Relaxed structures: PdAl2

In PdAl2, every Pd atom was replaced by Li, Co or Ni. Each began in the structure of PdAl2, and the atoms and the lattice relaxed within its symmetry.

PdAl2 (Fm-3m), relaxed in PBEsol (GPAW):
{"group": "Fm-3m", "cell": {"a": 5.895}, "sites": [["Al", "8c", 0.25, 0.25, 0.25], ["Pd", "4a", 0, 0, 0]]}

PdAl2 (Fm-3m), relaxed in LDA (VASP):
{"group": "Fm-3m", "cell": {"a": 5.849}, "sites": [["Al", "8c", 0.25, 0.25, 0.25], ["Pd", "4a", 0, 0, 0]]}

PdAl2 (Fm-3m), relaxed in vdW-DF3-opt1 (Quantum ESPRESSO):
{"group": "Fm-3m", "cell": {"a": 5.899}, "sites": [["Al", "8c", 0.25, 0.25, 0.25], ["Pd", "4a", 0, 0, 0]]}

PdAl2 (Fm-3m), relaxed in HSE06 (VASP):
{"group": "Fm-3m", "cell": {"a": 5.903}, "sites": [["Al", "8c", 0.25, 0.25, 0.25], ["Pd", "4a", 0, 0, 0]]}

PdAl2 (Fm-3m), relaxed in HSEsol (VASP):
{"group": "Fm-3m", "cell": {"a": 5.867}, "sites": [["Al", "8c", 0.25, 0.25, 0.25], ["Pd", "4a", 0, 0, 0]]}

LiAl2 (Fm-3m), unstable to distortion according to a learned potential, relaxed in PBEsol (GPAW):
{"group": "Fm-3m", "cell": {"a": 5.95}, "sites": [["Al", "8c", 0.25, 0.25, 0.25], ["Li", "4a", 0, 0, 0]]}

LiAl2 (Fm-3m), unstable to distortion according to a learned potential, relaxed in LDA (VASP):
{"group": "Fm-3m", "cell": {"a": 5.874}, "sites": [["Al", "8c", 0.25, 0.25, 0.25], ["Li", "4a", 0, 0, 0]]}

LiAl2 (Fm-3m), unstable to distortion according to a learned potential, relaxed in HSE06 (VASP):
{"group": "Fm-3m", "cell": {"a": 5.94}, "sites": [["Al", "8c", 0.25, 0.25, 0.25], ["Li", "4a", 0, 0, 0]]}

LiAl2 (Fm-3m), unstable to distortion according to a learned potential, relaxed in HSEsol (VASP):
{"group": "Fm-3m", "cell": {"a": 5.905}, "sites": [["Al", "8c", 0.25, 0.25, 0.25], ["Li", "4a", 0, 0, 0]]}

CoAl2 (Fm-3m), relaxed in PBEsol (GPAW):
{"group": "Fm-3m", "cell": {"a": 5.617}, "sites": [["Al", "8c", 0.25, 0.25, 0.25], ["Co", "4a", 0, 0, 0]]}

CoAl2 (Fm-3m), relaxed in LDA (VASP):
{"group": "Fm-3m", "cell": {"a": 5.559}, "sites": [["Al", "8c", 0.25, 0.25, 0.25], ["Co", "4a", 0, 0, 0]]}

CoAl2 (Fm-3m), relaxed in vdW-DF3-opt1 (Quantum ESPRESSO):
{"group": "Fm-3m", "cell": {"a": 5.607}, "sites": [["Al", "8c", 0.25, 0.25, 0.25], ["Co", "4a", 0, 0, 0]]}

CoAl2 (Fm-3m), relaxed in HSE06 (VASP):
{"group": "Fm-3m", "cell": {"a": 5.588}, "sites": [["Al", "8c", 0.25, 0.25, 0.25], ["Co", "4a", 0, 0, 0]]}

CoAl2 (Fm-3m), relaxed in HSEsol (VASP):
{"group": "Fm-3m", "cell": {"a": 5.553}, "sites": [["Al", "8c", 0.25, 0.25, 0.25], ["Co", "4a", 0, 0, 0]]}

NiAl2 (Fm-3m), relaxed in PBEsol (GPAW):
{"group": "Fm-3m", "cell": {"a": 5.639}, "sites": [["Al", "8c", 0.25, 0.25, 0.25], ["Ni", "4a", 0, 0, 0]]}

NiAl2 (Fm-3m), relaxed in LDA (VASP):
{"group": "Fm-3m", "cell": {"a": 5.585}, "sites": [["Al", "8c", 0.25, 0.25, 0.25], ["Ni", "4a", 0, 0, 0]]}

NiAl2 (Fm-3m), relaxed in HSE06 (VASP):
{"group": "Fm-3m", "cell": {"a": 5.636}, "sites": [["Al", "8c", 0.25, 0.25, 0.25], ["Ni", "4a", 0, 0, 0]]}

NiAl2 (Fm-3m), relaxed in HSEsol (VASP):
{"group": "Fm-3m", "cell": {"a": 5.599}, "sites": [["Al", "8c", 0.25, 0.25, 0.25], ["Ni", "4a", 0, 0, 0]]}

NiAl2 (Fm-3m), held on the lattice of PdAl2, spin-polarized, relaxed in PBEsol (GPAW):
{"group": "Fm-3m", "cell": {"a": 5.895}, "sites": [["Al", "8c", 0.25, 0.25, 0.25], ["Ni", "4a", 0, 0, 0]]}

NiAl2 (Fm-3m), held on the lattice of PdAl2, spin-polarized, relaxed in LDA (VASP):
{"group": "Fm-3m", "cell": {"a": 5.849}, "sites": [["Al", "8c", 0.25, 0.25, 0.25], ["Ni", "4a", 0, 0, 0]]}

NiAl2 (Fm-3m), held on the lattice of PdAl2, spin-polarized, relaxed in r2SCAN (VASP):
{"group": "Fm-3m", "cell": {"a": 5.9}, "sites": [["Al", "8c", 0.25, 0.25, 0.25], ["Ni", "4a", 0, 0, 0]]}

NiAl2 (Fm-3m), held on the lattice of PdAl2, spin-polarized, relaxed in HSE06 (VASP):
{"group": "Fm-3m", "cell": {"a": 5.903}, "sites": [["Al", "8c", 0.25, 0.25, 0.25], ["Ni", "4a", 0, 0, 0]]}

NiAl2 (Fm-3m), held on the lattice of PdAl2, spin-polarized, relaxed in HSEsol (VASP):
{"group": "Fm-3m", "cell": {"a": 5.867}, "sites": [["Al", "8c", 0.25, 0.25, 0.25], ["Ni", "4a", 0, 0, 0]]}
